K2SnTaO6 (Fm-3m)

K2SnTaO6 was modelled from K2HfTaO6 (Fm-3m) by replacing Hf by Sn.

Our DFT code relaxed the cell in r2SCAN, with our DFT code's soft PAW datasets, plane waves to 500 eV, Gaussian smearing of 0.1 eV. A copy was also relaxed with the hybrid HSE06 (our DFT code), PBEsol (our DFT code) and the machine-learned potential SevenNet-l3i5.

Computing times, on virtual CPUs of a shared AMD EPYC server
Method | k-points | One run
r2SCAN (our DFT code) | 7×7×7 | 18 s on 1 CPU
PBEsol (our DFT code) | 7×7×7 | 11 s on 1 CPU
SCAN+rVV10 (VASP) | 7×7×7 | not given
MS2 (VASP) | 7×7×7 | not given
HSE06 (our DFT code) | 7×7×7 | 25 s on 6 CPUs
SevenNet-l3i5 | n/a | under 1 s on 1 CPU
One run is the wall time to compute the 10-atom cell from scratch, at fixed geometry with those k-points, plus any analysis of its bands, orbitals and charges, which differs between methods.

HSE06 tends to make a metal's bands too wide and its moments too large, so a GGA is often nearer to measurement. The density of states is a broadened average over interpolated bands, and can be 20% or more from the value at the Fermi level itself.

The crystal is cubic, Fm-3m (No. 225), with a = 8.078 Å. Its sites are O 24e (0, 0, 0.255); K 8c (1/4, 1/4, 1/4); Sn 4a (0, 0, 0); Ta 4b (0, 0, 1/2).

At 0 K, r2SCAN finds no imaginary vibration in a supercell of 80 atoms.

Formation energy (eV/atom): r2SCAN gives −2.222, HSE06 gives −1.958, PBEsol gives −2.081, SevenNet-l3i5 gives −2.028
Volume per atom (Å³): r2SCAN gives 13.18, HSE06 gives 13.14, PBEsol gives 13.17, SevenNet-l3i5 gives 13.69
Bulk modulus (GPa): HSE06 gives 171, PBEsol gives 161, SevenNet-l3i5 gives 155
Density of states at E_F (states/eV per atom): r2SCAN gives 0.50, HSE06 gives 0.43, PBEsol gives 0.51
Shear modulus (GPa): HSE06 gives 97, PBEsol gives 91, SevenNet-l3i5 gives 75
Debye temperature from elasticity (K): HSE06 gives 565, PBEsol gives 548, SevenNet-l3i5 gives 500
Highest phonon at Γ (cm⁻¹): HSE06 gives 863, PBEsol gives 837, SevenNet-l3i5 gives 841

It has no band gap in r2SCAN, and the states at the Fermi level are mainly O p. It has none in HSE06 either.